Relaxed structures: Sc5Al2N7

The amount of C in Sc5Al2N7 was varied, by putting it in place of one N atom (site 3 of 4) in cells of 28 and 14 atoms. In each cell the atoms and the lattice relaxed.

Sc5Al2N7 (C2/m), relaxed in r2SCAN (VASP):
{"group": "C2/m", "cell": {"a": 10.278, "b": 3.095, "c": 9.401, "beta": 96.38}, "sites": [["Al", "4i", 0.0729, 0, 0.2841], ["N", "2c", 0, 0, 0.5], ["N", "4i", 0.0609, 0.5, 0.7798], ["N", "4i", 0.1432, 0, 0.0765], ["N", "4i", 0.2051, 0.5, 0.3525], ["Sc", "2b", 0, 0.5, 0], ["Sc", "4i", 0.1415, 0.5, 0.5698], ["Sc", "4i", 0.2124, 0, 0.8542]]}

C substituting for N (site 3 of 4) in Sc5Al2N7 (C2/m), 7.14% C, relaxed in r2SCAN (VASP):
28
Lattice="5.1535 1.557 -0.0193 0.0051 6.2108 0.0014 -0.9746 -3.1041 9.3678" pbc="T T T"
Sc 0.001 1.553 0
Sc 0.004 4.658 0.001
N 1.401 3.106 0.707
N 1.402 6.212 0.716
Sc 2.819 4.662 1.343
Sc 2.816 1.553 1.351
N 4.303 3.122 2.029
N 4.303 6.2 2.03
Al 0.436 0.01 2.69
Al 0.465 3.106 2.657
N 1.775 1.568 3.287
N 1.778 4.644 3.293
Sc 3.247 -0.01 3.999
Sc 3.261 3.123 3.992
C -0.486 0.001 4.684
N -0.483 3.106 4.685
Sc 0.935 1.569 5.35
Sc 0.925 4.646 5.359
N 2.406 -0.01 6.062
N 2.409 3.125 6.057
Al 3.745 1.548 6.66
Al 3.722 4.663 6.694
N -0.122 -1.564 7.32
N -0.117 1.569 7.32
Sc 1.365 0.005 7.999
Sc 1.367 3.107 8.007
N 2.78 -1.547 8.642
N 2.785 1.557 8.634

C substituting for N (site 3 of 4) in Sc5Al2N7 (C2/m), 7.14% C, relaxed in PBEsol (VASP):
28
Lattice="5.1235 1.5474 -0.0217 0.0028 6.1805 0.0031 -0.9732 -3.0861 9.3065" pbc="T T T"
Sc 0.001 1.545 0.001
Sc 0.002 4.635 0.002
N 1.393 3.09 0.695
N 1.392 6.181 0.707
Sc 2.805 1.545 1.336
Sc 2.806 4.638 1.33
N 4.269 3.105 2.01
N 4.268 6.169 2.012
Al 0.458 3.089 2.646
Al 0.436 0.007 2.675
N 1.772 1.56 3.27
N 1.774 4.623 3.274
Sc 3.223 -0.01 3.968
Sc 3.235 3.107 3.964
C -0.486 0.002 4.654
N -0.485 3.092 4.656
Sc 0.928 1.562 5.318
Sc 0.919 4.625 5.325
N 2.379 -0.008 6.017
N 2.38 3.11 6.015
Al 3.716 1.545 6.611
Al 3.697 4.643 6.643
N -0.117 -1.553 7.276
N -0.114 1.563 7.277
Sc 1.347 0.007 7.951
Sc 1.349 3.095 7.96
N 2.759 -1.538 8.592
N 2.762 1.551 8.583

C substituting for N (site 3 of 4) in Sc5Al2N7 (C2/m), 14.3% C, relaxed in r2SCAN (VASP):
14
Lattice="0 -3.1072 0 -5.176 1.5536 0.0137 0.9656 0 -9.3955" pbc="T T T"
N -2.806 -1.554 -8.672
Sc -1.386 0 -8.041
N 0.104 -1.554 -7.355
Al -3.781 -1.554 -6.692
N -2.418 0 -6.087
Sc -0.982 -1.554 -5.403
C 0.483 0 -4.698
Sc -3.229 0 -3.979
N -1.792 -1.554 -3.295
Al -0.43 0 -2.689
N -4.314 0 -2.027
Sc -2.824 -1.554 -1.341
N -1.404 0 -0.71
Sc 0 -1.554 0

C substituting for N (site 3 of 4) in Sc5Al2N7 (C2/m), 14.3% C, relaxed in PBEsol (VASP):
14
Lattice="0 -3.093 0 -5.1423 1.5465 0.0149 0.9616 0 -9.3357" pbc="T T T"
N -2.786 -1.547 -8.62
Sc -1.369 0 -7.993
N 0.097 -1.547 -7.314
Al -3.752 -1.547 -6.649
N -2.391 0 -6.043
Sc -0.974 -1.547 -5.369
C 0.481 0 -4.668
Sc -3.206 0 -3.951
N -1.79 -1.547 -3.278
Al -0.429 0 -2.672
N -4.277 0 -2.007
Sc -2.811 -1.547 -1.327
N -1.395 0 -0.701
Sc 0 -1.547 0
